Relaxed structures: ZrTaIr2

One point defect at a time was put into ZrTaIr2: Ir-on-Zr antisite; Zr-on-Ta antisite; Ir vacancy. The perfect cell has 32 atoms. Its lattice was held, and the atoms relaxed.

ZrTaIr2 (P4/mmm), relaxed in PBEsol:
{"group": "P4/mmm", "cell": {"a": 2.951, "c": 7.557}, "sites": [["Ir", "2h", 0.5, 0.5, 0.2685], ["Ta", "1b", 0, 0, 0.5], ["Zr", "1a", 0, 0, 0]]}

A neutral Ir-on-Zr antisite in ZrTaIr2 (P4/mmm), 32-atom cell, relaxed in r2SCAN:
{"group": "I4/mmm", "cell": {"a": 8.459, "c": 15.047}, "sites": [["Ir", "2a", 0, 0, 0], ["Ir", "16n", 0, 0.2458, 0.1343], ["Ir", "16n", 0, 0.2498, 0.3724], ["Ta", "4d", 0, 0.5, 0.25], ["Ta", "4e", 0, 0, 0.2583], ["Ta", "8f", 0.25, 0.25, 0.25], ["Zr", "2b", 0, 0, 0.5], ["Zr", "4c", 0, 0.5, 0], ["Zr", "8h", 0.2299, 0.2299, 0]]}

A neutral Ir-on-Zr antisite in ZrTaIr2 (P4/mmm), 32-atom cell, relaxed in PBEsol:
{"group": "I4/mmm", "cell": {"a": 8.347, "c": 15.115}, "sites": [["Ir", "2a", 0, 0, 0], ["Ir", "16n", 0, 0.2448, 0.1331], ["Ir", "16n", 0, 0.2503, 0.3728], ["Ta", "4d", 0, 0.5, 0.25], ["Ta", "4e", 0, 0, 0.2586], ["Ta", "8f", 0.25, 0.25, 0.25], ["Zr", "2b", 0, 0, 0.5], ["Zr", "4c", 0, 0.5, 0], ["Zr", "8h", 0.2312, 0.2312, 0]]}

A neutral Zr-on-Ta antisite in ZrTaIr2 (P4/mmm), 32-atom cell, relaxed in r2SCAN:
{"group": "I4/mmm", "cell": {"a": 8.459, "c": 15.047}, "sites": [["Ir", "16n", 0, 0.2499, 0.3841], ["Ir", "16n", 0, 0.2532, 0.1144], ["Ta", "2b", 0, 0, 0.5], ["Ta", "4c", 0, 0.5, 0], ["Ta", "8h", 0.2446, 0.2446, 0.5], ["Zr", "2a", 0, 0, 0], ["Zr", "4d", 0, 0.5, 0.25], ["Zr", "4e", 0, 0, 0.2479], ["Zr", "8f", 0.25, 0.25, 0.25]]}

A neutral Zr-on-Ta antisite in ZrTaIr2 (P4/mmm), 32-atom cell, relaxed in PBEsol:
{"group": "I4/mmm", "cell": {"a": 8.347, "c": 15.115}, "sites": [["Ir", "16n", 0, 0.2496, 0.3825], ["Ir", "16n", 0, 0.2529, 0.116], ["Ta", "2b", 0, 0, 0.5], ["Ta", "4c", 0, 0.5, 0], ["Ta", "8h", 0.2444, 0.2444, 0.5], ["Zr", "2a", 0, 0, 0], ["Zr", "4d", 0, 0.5, 0.25], ["Zr", "4e", 0, 0, 0.2476], ["Zr", "8f", 0.25, 0.25, 0.25]]}

A neutral Ir vacancy in ZrTaIr2 (P4/mmm), 32-atom cell, relaxed in r2SCAN:
{"group": "I4mm", "cell": {"a": 8.459, "c": 15.047}, "sites": [["Ir", "2a", 0, 0, 0.3527], ["Ir", "2a", 0, 0, 0.6311], ["Ir", "2a", 0, 0, 0.8805], ["Ir", "4b", 0, 0.5, 0.1367], ["Ir", "4b", 0, 0.5, 0.36], ["Ir", "8c", 0.2482, 0.2482, 0.3648], ["Ir", "8c", 0.2498, 0.2498, 0.6377], ["Ta", "8d", 0, 0.2411, 0.7528], ["Ta", "8d", 0, 0.2499, 0.2449], ["Zr", "8d", 0, 0.2489, 0.4972], ["Zr", "8d", 0, 0.2559, 0.0047]]}

A neutral Ir vacancy in ZrTaIr2 (P4/mmm), 32-atom cell, relaxed in PBEsol:
{"group": "I4mm", "cell": {"a": 8.347, "c": 15.115}, "sites": [["Ir", "2a", 0, 0, 0.3569], ["Ir", "2a", 0, 0, 0.6312], ["Ir", "2a", 0, 0, 0.8776], ["Ir", "4b", 0, 0.5, 0.1347], ["Ir", "4b", 0, 0.5, 0.363], ["Ir", "8c", 0.2486, 0.2486, 0.6353], ["Ir", "8c", 0.2488, 0.2488, 0.3663], ["Ta", "8d", 0, 0.2439, 0.7528], ["Ta", "8d", 0, 0.2499, 0.2451], ["Zr", "8d", 0, 0.2495, 0.497], ["Zr", "8d", 0, 0.2544, 0.0047]]}
